Computed properties of Fe4Pt3Ni7 (P4/mmm)

The starting structure is that of NiFe (P4/mmm), with 3/7 of the Fe replaced by Pt in one ordered arrangement.

PBEsol: plane-wave DFT (our DFT code), gave the structure
SevenNet-0: machine-learned potential, relaxed for itself
v2-sregTM: meta-GGA DFT (VASP), at the PBEsol geometry
r2SCAN: meta-GGA DFT (VASP), at the PBEsol geometry

Computing times, on virtual CPUs of a shared AMD EPYC server
Method | k-points | One run
PBEsol (our DFT code) | 12×12×1 | 84 s on 1 CPU
v2-sregTM (VASP) | 12×12×1 | not given
r2SCAN (VASP) | 12×12×1 | not given
HSE06 (our DFT code) | 11×11×1 | 54 s on 12 CPUs
SevenNet-0 | n/a | under 1 s on 1 CPU
PBEsol+DMFT (w2dynamics) | 14×14×2 | not given
One run is the wall time to compute the 14-atom cell from scratch, at fixed geometry with those k-points, plus any analysis of its bands, orbitals and charges, which differs between methods. DMFT's k-points and times are for primitive cells, which can have fewer atoms, and one run covers its bands and all the iterations of its loop.

v2-sregTM is a simplified and regularised form of Tao and Mo's meta-GGA. The density of states is a broadened average over interpolated bands, and can be 20% or more from the value at the Fermi level itself. The spins were started parallel, and another order may lie lower.

The crystal is tetragonal (P4/mmm). Its primitive cell in POSCAR format:
Fe4Pt3Ni7
1.0
2.5893 0 0
0 2.5893 0
0 0 24.6267
Fe Ni Pt
4 7 3
Direct
0 0 0.2959
0 0 0.4319
0 0 0.5681
0 0 0.7041
0.5 0.5 0.9244
0.5 0.5 0.0756
0.5 0.5 0.2282
0.5 0.5 0.3638
0.5 0.5 0.5
0.5 0.5 0.6362
0.5 0.5 0.7718
0 0 0.8488
0 0 0
0 0 0.1512

At 0 K, PBEsol finds no imaginary vibration at the zone centre, though the hybrid HSE06 in our DFT code finds it unstable, with imaginary vibration at the zone centre (down to 245i cm⁻¹).

Property | Method and value
Formation energy (eV/atom) | PBEsol gives −0.034, SevenNet-0 gives −0.024
Bulk modulus (GPa) | PBEsol gives 229, SevenNet-0 gives 199
Density of states within 0.4 eV of E_F (states/eV per atom) | PBEsol gives 1.13, v2-sregTM gives 0.95, r2SCAN gives 0.86
Shear modulus (GPa) | PBEsol gives 98, SevenNet-0 gives 56

The hybrid HSE06 in our DFT code disagrees on the density of states within 0.4 eV of E_F, giving 0.33 states/eV per atom. Local-orbital PBEsol in the program CP2K has no result, as it didn't converge within the allowed steps.